Relaxed structures: TiSTe

Sheets with different numbers of (001) layers were taken from layered TiSTe, stacked as in the bulk. Indices refer to the conventional cell of the ordered crystal (P2/m). Each sheet stands free in vacuum, and its atoms and in-plane lattice relaxed.

TiSTe (P2/m), relaxed in LDA (CP2K):
{"group": "P2/m", "cell": {"a": 6.051, "b": 3.418, "c": 6.242, "beta": 95.0}, "sites": [["S", "2n", 0.1897, 0.5, 0.2109], ["Te", "2m", 0.3052, 0, 0.7002], ["Ti", "1a", 0, 0, 0], ["Ti", "1e", 0.5, 0.5, 0]]}

A sheet of TiSTe (P2/m), 1 layer, relaxed in r2SCAN+D3(BJ) (our DFT code):
6
Lattice="3.4779 0 0 0 6.2179 0 0 0 16.8012" pbc="T T F"
Te 0 4.148 6.532
S 1.739 1.064 7.094
Ti 0 0 8.401
Ti 1.739 3.109 8.401
S 1.739 5.154 9.707
Te 0 2.07 10.27

A sheet of TiSTe (P2/m), 1 layer, relaxed in rVV10 (our DFT code):
6
Lattice="3.5141 0 0 0 6.2639 0 0 0 16.8012" pbc="T T F"
Te 0 4.178 6.497
S 1.757 1.073 7.08
Ti 0 0 8.401
Ti 1.757 3.132 8.401
S 1.757 5.191 9.722
Te 0 2.086 10.304

A sheet of TiSTe (P2/m), 1 layer, relaxed in LDA (CP2K):
6
Lattice="3.4048 0 0 0 6.0401 0 0 0 16.8012" pbc="T T F"
Te 0 4.03 6.531
S 1.702 1.032 7.085
Ti 0 0 8.401
Ti 1.702 3.02 8.401
S 1.702 5.008 9.716
Te 0 2.01 10.27

A sheet of TiSTe (P2/m), 2 layers, relaxed in r2SCAN+D3(BJ) (our DFT code):
12
Lattice="3.4789 0 0 0 6.2145 0 0 0 23.2591" pbc="T T F"
Te 0 4.135 6.539
S 1.739 1.059 7.095
Ti 1.739 3.099 8.42
Ti 0 6.209 8.393
S 1.739 5.147 9.703
Te 0 2.056 10.274
Te 0 4.781 12.985
S 1.739 1.69 13.556
Ti 1.739 3.738 14.839
Ti 0 0.628 14.866
S 1.739 5.778 16.164
Te 0 2.702 16.72

A sheet of TiSTe (P2/m), 2 layers, relaxed in rVV10 (our DFT code):
12
Lattice="3.5195 0 0 0 6.264 0 0 0 23.2591" pbc="T T F"
Te 0 4.183 6.488
S 1.76 1.088 7.062
Ti 0 0.014 8.37
Ti 1.76 3.145 8.408
S 1.76 5.208 9.702
Te 0 2.09 10.294
Te 0 4.802 12.965
S 1.76 1.684 13.557
Ti 0 0.614 14.889
Ti 1.76 3.747 14.851
S 1.76 5.803 16.197
Te 0 2.709 16.771

A sheet of TiSTe (P2/m), 2 layers, relaxed in LDA (CP2K):
12
Lattice="3.4108 0 0 0 6.039 0 0 0 23.2591" pbc="T T F"
Te 0 4.052 6.636
S 1.705 1.065 7.181
Ti 0 0.033 8.485
Ti 1.705 3.052 8.521
S 1.705 5.042 9.813
Te 0 2.033 10.373
Te 0 4.611 12.886
S 1.705 1.602 13.447
Ti 1.705 3.592 14.738
Ti 0 0.572 14.774
S 1.705 5.579 16.078
Te 0 2.592 16.623

A sheet of TiSTe (P2/m), 4 layers, relaxed in r2SCAN+D3(BJ) (our DFT code):
24
Lattice="3.4796 0 0 0 6.212 0 0 0 36.1749" pbc="T T F"
Te 0 4.162 6.552
S 1.74 1.089 7.106
Ti 0 0.025 8.405
Ti 1.74 3.128 8.434
S 1.74 5.175 9.717
Te 0 2.084 10.286
Te 0 4.779 13
S 1.74 1.695 13.562
Ti 0 0.632 14.865
Ti 1.74 3.738 14.867
S 1.74 5.782 16.169
Te 0 2.696 16.73
Te 0 5.383 19.445
S 1.74 2.298 20.006
Ti 0 1.235 21.31
Ti 1.74 4.341 21.308
S 1.74 0.173 22.613
Te 0 3.301 23.175
Te 0 5.995 25.889
S 1.74 2.904 26.458
Ti 1.74 4.951 27.741
Ti 0 1.843 27.77
S 1.74 0.779 29.069
Te 0 3.917 29.623

A sheet of TiSTe (P2/m), 4 layers, relaxed in rVV10 (our DFT code):
24
Lattice="3.5228 0 0 0 6.2678 0 0 0 36.1749" pbc="T T F"
Te 0 4.215 6.474
S 1.761 1.119 7.049
Ti 0 0.044 8.354
Ti 1.761 3.178 8.395
S 1.761 5.242 9.686
Te 0 2.121 10.278
Te 0 4.83 12.949
S 1.761 1.719 13.533
Ti 0 0.646 14.85
Ti 1.761 3.781 14.853
S 1.761 5.842 16.17
Te 0 2.729 16.753
Te 0 5.423 19.422
S 1.761 2.31 20.005
Ti 0 1.238 21.325
Ti 1.761 4.371 21.321
S 1.761 0.165 22.642
Te 0 3.322 23.226
Te 0 6.031 25.897
S 1.761 2.91 26.489
Ti 0 1.84 27.821
Ti 1.761 4.974 27.78
S 1.761 0.765 29.126
Te 0 3.937 29.701

A sheet of TiSTe (P2/m), 4 layers, relaxed in LDA (CP2K):
24
Lattice="3.4135 0 0 0 6.0417 0 0 0 36.1749" pbc="T T F"
Te 0 4.088 6.854
S 1.707 1.1 7.402
Ti 0 0.068 8.703
Ti 1.707 3.091 8.741
S 1.707 5.079 10.03
Te 0 2.07 10.59
Te 0 4.657 13.1
S 1.707 1.654 13.652
Ti 0 0.624 14.967
Ti 1.707 3.646 14.968
S 1.707 5.634 16.284
Te 0 2.632 16.834
Te 0 5.226 19.341
S 1.707 2.224 19.891
Ti 0 1.193 21.208
Ti 1.707 4.212 21.207
S 1.707 0.163 22.523
Te 0 3.201 23.075
Te 0 5.788 25.585
S 1.707 2.779 26.145
Ti 1.707 4.768 27.434
Ti 0 1.748 27.472
S 1.707 0.717 28.773
Te 0 3.77 29.321
